Relaxed structures: Sc4Ru2ZnGa

Films of Sc4Ru2ZnGa with (11-20) faces were cut to different thicknesses. Each has the bulk's composition, and bare surfaces. Indices refer to the conventional cell of the ordered crystal (R-3m). On the cubic axes of the simpler crystal in which Zn and Ga aren't told apart, (11-20) is of the type {110}. The in-plane lattice was held at the bulk's, and all atoms relaxed.

The (11-20) surface of Sc4Ru2ZnGa (R-3m), 4.6 Å film, relaxed in r2SCAN:
16
Lattice="7.983 0 0 -2.6581 7.5228 0 0 0 15.2843" pbc="T T F"
Sc 6.673 0.845 6.338
Sc -1.348 6.678 6.338
Sc 3.915 2.809 6.39
Sc 1.41 4.714 6.39
Ga 3.991 0 6.594
Zn -1.329 3.761 6.686
Ru 1.289 1.948 7.048
Ru 4.036 5.574 7.048
Ru 5.365 1.813 8.236
Ru -0.04 5.71 8.236
Zn 0 0 8.599
Ga 2.662 3.761 8.69
Sc 2.739 0.953 8.894
Sc -0.019 2.916 8.946
Sc 5.344 4.607 8.946
Sc 2.586 6.57 8.894

The (11-20) surface of Sc4Ru2ZnGa (R-3m), 4.6 Å film, relaxed in PBEsol:
16
Lattice="7.9163 0.0001 0 -2.6359 7.4598 0 0 0 15.2843" pbc="T T F"
Sc 6.627 0.849 6.348
Sc -1.346 6.611 6.348
Sc 3.888 2.795 6.385
Sc 1.393 4.665 6.385
Ga 3.958 0 6.614
Zn -1.318 3.73 6.686
Ru 1.288 1.921 7.049
Ru 3.992 5.539 7.049
Ru 5.31 1.809 8.236
Ru -0.029 5.651 8.236
Zn 0 0 8.599
Ga 2.64 3.73 8.67
Sc 2.711 0.935 8.899
Sc -0.029 2.881 8.936
Sc 5.309 4.579 8.936
Sc 2.57 6.525 8.899

The (11-20) surface of Sc4Ru2ZnGa (R-3m), 6.9 Å film, relaxed in r2SCAN:
24
Lattice="7.983 0 0 -2.6581 7.5228 0 0 0 17.5686" pbc="T T F"
Sc 6.701 0.924 6.432
Sc -1.376 6.599 6.432
Ga 3.991 0 6.491
Sc 3.979 2.849 6.454
Sc 1.346 4.673 6.454
Zn -1.329 3.761 6.555
Ru 1.331 1.868 6.717
Ru 3.993 5.655 6.717
Zn 0 0 8.784
Sc 2.624 0.943 8.784
Ru 5.292 1.871 8.784
Sc -0.003 2.803 8.784
Ga 2.662 3.761 8.784
Sc 5.328 4.72 8.784
Ru 0.033 5.652 8.784
Sc 2.701 6.58 8.784
Ru 1.331 1.868 10.852
Ru 3.993 5.655 10.852
Zn -1.329 3.761 11.014
Ga 3.991 0 11.077
Sc 6.701 0.924 11.136
Sc 3.979 2.849 11.115
Sc 1.346 4.673 11.115
Sc -1.376 6.599 11.136

The (11-20) surface of Sc4Ru2ZnGa (R-3m), 6.9 Å film, relaxed in PBEsol:
24
Lattice="7.9163 0.0001 0 -2.6359 7.4598 0 0 0 17.5686" pbc="T T F"
Ga 3.958 0 6.505
Sc 6.648 0.914 6.452
Sc 3.94 2.829 6.472
Sc 1.34 4.631 6.472
Sc -1.368 6.546 6.452
Zn -1.318 3.73 6.562
Ru 1.318 1.848 6.749
Ru 3.962 5.612 6.749
Zn 0 0 8.784
Sc 2.61 0.93 8.784
Ru 5.245 1.856 8.784
Sc -0.01 2.785 8.784
Ga 2.64 3.73 8.784
Sc 5.29 4.675 8.784
Ru 0.035 5.604 8.784
Sc 2.671 6.53 8.784
Ru 1.318 1.848 10.819
Ru 3.962 5.612 10.819
Zn -1.318 3.73 11.007
Ga 3.958 0 11.063
Sc 6.648 0.914 11.117
Sc 3.94 2.829 11.096
Sc 1.34 4.631 11.096
Sc -1.368 6.546 11.117

The (11-20) surface of Sc4Ru2ZnGa (R-3m), 9.1 Å film, relaxed in r2SCAN:
32
Lattice="7.983 0 0 -2.6581 7.5228 0 0 0 19.8529" pbc="T T F"
Sc 6.681 0.916 6.435
Sc 3.967 2.84 6.404
Sc 1.357 4.683 6.404
Sc -1.356 6.606 6.435
Ga 3.991 0 6.501
Zn -1.329 3.761 6.564
Ru 1.341 1.903 6.773
Ru 3.984 5.62 6.773
Zn 0 0 8.743
Ru 5.309 1.871 8.661
Ga 2.662 3.761 8.704
Ru 0.016 5.652 8.661
Sc 2.634 0.941 8.817
Sc -0.007 2.81 8.802
Sc 5.332 4.713 8.802
Sc 2.691 6.582 8.817
Sc 4.02 2.82 11.036
Sc 1.305 4.703 11.036
Ga 3.991 0 11.149
Sc 6.661 0.951 11.051
Zn -1.329 3.761 11.11
Sc -1.336 6.571 11.051
Ru 1.345 1.89 11.192
Ru 3.98 5.633 11.192
Ru 5.313 1.858 13.08
Ru 0.012 5.665 13.08
Zn 0 0 13.289
Sc 2.686 0.921 13.449
Sc -0.027 2.845 13.418
Ga 2.662 3.761 13.352
Sc 5.351 4.678 13.418
Sc 2.638 6.601 13.449

The (11-20) surface of Sc4Ru2ZnGa (R-3m), 9.1 Å film, relaxed in PBEsol:
32
Lattice="7.9163 0.0001 0 -2.6359 7.4598 0 0 0 19.8529" pbc="T T F"
Sc 3.936 2.816 6.42
Sc 1.344 4.644 6.42
Ga 3.958 0 6.543
Sc 6.625 0.908 6.459
Sc -1.345 6.551 6.459
Zn -1.318 3.73 6.598
Ru 1.334 1.889 6.819
Ru 3.947 5.571 6.819
Zn 0 0 8.73
Ru 5.266 1.855 8.656
Ga 2.64 3.73 8.681
Ru 0.014 5.605 8.656
Sc 2.617 0.931 8.839
Sc -0.009 2.789 8.823
Sc 5.289 4.671 8.823
Sc 2.664 6.529 8.839
Sc 6.607 0.941 11.03
Sc 3.982 2.799 11.014
Sc 1.299 4.661 11.014
Sc -1.327 6.519 11.03
Zn -1.318 3.73 11.123
Ga 3.958 0 11.172
Ru 1.332 1.875 11.196
Ru 3.948 5.585 11.196
Ru 5.265 1.841 13.033
Ru 0.016 5.619 13.033
Zn 0 0 13.255
Ga 2.64 3.73 13.31
Sc 2.662 0.914 13.433
Sc -0.027 2.822 13.393
Sc 5.307 4.638 13.393
Sc 2.618 6.545 13.433

The (11-20) surface of Sc4Ru2ZnGa (R-3m), 11.4 Å film, relaxed in r2SCAN:
40
Lattice="7.983 0 0 -2.6581 7.5228 0 0 0 22.1372" pbc="T T F"
Sc 6.694 0.92 6.412
Sc 3.97 2.848 6.401
Sc 1.355 4.675 6.401
Sc -1.37 6.603 6.412
Ga 3.991 0 6.466
Zn -1.329 3.761 6.561
Ru 1.34 1.89 6.741
Ru 3.984 5.633 6.741
Zn 0 0 8.741
Ru 5.304 1.873 8.687
Ga 2.662 3.761 8.715
Ru 0.021 5.65 8.687
Sc 2.633 0.938 8.776
Sc -0.009 2.81 8.79
Sc 5.333 4.713 8.79
Sc 2.692 6.585 8.776
Ga 3.991 0 11.069
Sc 6.666 0.952 11.069
Ru 1.337 1.876 11.069
Sc 4.008 2.831 11.069
Zn -1.329 3.761 11.069
Sc 1.317 4.692 11.069
Ru 3.988 5.647 11.069
Sc -1.341 6.571 11.069
Sc -0.009 2.81 13.348
Sc 5.333 4.713 13.348
Zn 0 0 13.396
Sc 2.633 0.938 13.362
Ru 5.304 1.873 13.45
Ga 2.662 3.761 13.422
Ru 0.021 5.65 13.45
Sc 2.692 6.585 13.362
Ru 1.34 1.89 15.397
Ru 3.984 5.633 15.397
Zn -1.329 3.761 15.576
Ga 3.991 0 15.671
Sc 6.694 0.92 15.726
Sc 3.97 2.848 15.736
Sc 1.355 4.675 15.736
Sc -1.37 6.603 15.726

The (11-20) surface of Sc4Ru2ZnGa (R-3m), 11.4 Å film, relaxed in PBEsol:
40
Lattice="7.9163 0.0001 0 -2.6359 7.4598 0 0 0 22.1372" pbc="T T F"
Sc 6.64 0.914 6.449
Sc 3.938 2.827 6.434
Sc 1.342 4.633 6.434
Sc -1.359 6.546 6.449
Ga 3.958 0 6.513
Zn -1.318 3.73 6.6
Ru 1.332 1.872 6.793
Ru 3.948 5.588 6.793
Ru 5.26 1.858 8.702
Ga 2.64 3.73 8.723
Ru 0.021 5.601 8.702
Zn 0 0 8.753
Sc 2.616 0.927 8.801
Sc -0.011 2.789 8.814
Sc 5.292 4.671 8.814
Sc 2.665 6.532 8.801
Ga 3.958 0 11.069
Sc 6.609 0.942 11.069
Ru 1.324 1.861 11.069
Sc 3.971 2.807 11.069
Zn -1.318 3.73 11.069
Sc 1.309 4.653 11.069
Ru 3.957 5.599 11.069
Sc -1.328 6.517 11.069
Sc 2.616 0.927 13.336
Sc -0.011 2.789 13.323
Sc 5.292 4.671 13.323
Sc 2.665 6.532 13.336
Zn 0 0 13.385
Ru 5.26 1.858 13.435
Ga 2.64 3.73 13.414
Ru 0.021 5.601 13.435
Ru 1.332 1.872 15.344
Ru 3.948 5.588 15.344
Zn -1.318 3.73 15.537
Ga 3.958 0 15.624
Sc 6.64 0.914 15.689
Sc 3.938 2.827 15.703
Sc 1.342 4.633 15.703
Sc -1.359 6.546 15.689
